Relaxed structures from a DFT study of InGaZnO4 (R3m) with Si on 6.25% of the Zn sites (7.7×10²⁰ cm⁻³); crystal with Ga and Zn in separate layers, periodic array of neutral dopants, at the undoped r2SCAN lattice

They can include metastable forms, forms that only their symmetry keeps from distorting, and reference structures, such as a clean host or a free molecule. Many lattices were held, and may come from another functional.

A doped cell (16 Ga, 16 In, 64 O, 1 Si and 15 Zn atoms), relaxed in r2SCAN on the undoped crystal's lattice:
112
Lattice="-6.6213 3.8228 8.5883 6.6213 3.8228 8.5883 0 7.6456 -8.5883" pbc="T T T"
O 0 7.665 -6.05
O 0 3.859 -4.09
O -1.625 6.672 -4.089
O 1.625 6.672 -4.089
O -3.266 9.57 -4.13
O 0 9.618 -4.137
O 3.266 9.57 -4.13
In 0 7.686 -3.085
O -1.637 8.58 -1.975
O 1.637 8.58 -1.975
O 0 5.734 -1.807
Si 0 5.734 -0.14
Zn -1.63 2.869 -0.01
Zn 1.63 2.869 -0.01
Zn -3.296 5.756 -0.01
Zn 3.296 5.756 -0.01
Zn -1.667 8.578 -0.01
Zn 1.667 8.578 -0.01
Zn -3.326 11.46 0.006
Zn 0 11.464 0.032
Zn 3.326 11.46 0.006
O -1.373 4.942 0.363
O 1.373 4.942 0.363
O 0 7.319 0.362
O 0 1.893 0.535
O -3.327 7.655 0.534
O 3.327 7.655 0.534
O -1.66 10.485 0.544
O 1.66 10.485 0.544
O -4.984 10.503 0.551
O 4.984 10.503 0.551
O -1.648 2.949 2.386
O 1.648 2.949 2.386
O -3.236 5.7 2.385
O 3.236 5.7 2.385
O -1.588 8.554 2.386
O 1.588 8.554 2.386
Ga 0 1.934 2.504
Ga -3.291 7.634 2.503
Ga 3.291 7.634 2.503
O -4.949 8.592 2.536
O 4.949 8.592 2.536
Ga -4.976 10.507 2.517
Ga -1.653 10.498 2.515
Ga 1.653 10.498 2.515
Ga 4.976 10.507 2.517
O -3.317 11.465 2.504
O 0 11.46 2.495
O 3.317 11.465 2.504
O 0 5.734 2.553
Ga -1.625 4.796 2.662
Ga 1.625 4.796 2.662
Ga 0 7.611 2.662
O -4.932 4.81 4.458
O 4.932 4.81 4.458
O -3.257 7.614 4.45
O 3.257 7.614 4.45
O -1.666 10.468 4.458
O 1.666 10.468 4.458
O 0 13.38 4.461
O -1.646 4.783 4.555
O 1.646 4.783 4.555
O 0 7.635 4.555
In -4.93 8.58 5.502
In 4.93 8.58 5.502
In -3.314 11.467 5.53
In 0 11.462 5.521
In 3.314 11.467 5.53
In -1.656 2.865 5.613
In 1.656 2.865 5.613
In -3.313 5.734 5.613
In 3.313 5.734 5.613
In -1.657 8.603 5.613
In 1.657 8.603 5.613
In 0 5.734 5.67
O -3.331 3.811 6.627
O 3.331 3.811 6.627
O -4.975 6.717 6.613
O 4.975 6.717 6.613
O -3.338 9.551 6.613
O 0 9.58 6.627
O 3.338 9.551 6.613
O -1.662 12.421 6.572
O 1.662 12.421 6.572
O 0 3.807 6.658
O -1.669 6.698 6.657
O 1.669 6.698 6.657
Zn -1.645 12.431 8.539
Zn 1.645 12.431 8.539
Zn -1.66 6.693 8.62
Zn 1.66 6.693 8.62
Zn 0 9.574 8.594
O -3.336 5.744 9.133
O 0 5.735 9.147
O 3.336 5.744 9.133
O -1.677 8.619 9.133
O 1.677 8.619 9.133
O 0 11.488 9.14
Ga -3.322 5.743 11.103
Ga 0 5.734 11.11
Ga 3.322 5.743 11.103
O -1.662 6.694 11.085
O 1.662 6.694 11.085
Ga -1.669 8.607 11.103
Ga 1.669 8.607 11.103
O 0 9.565 11.093
Ga 0 11.479 11.104
In -1.661 6.693 14.108
In 1.661 6.693 14.108
In 0 9.561 14.118
O 0 7.653 15.16
Zn 0 7.634 17.127
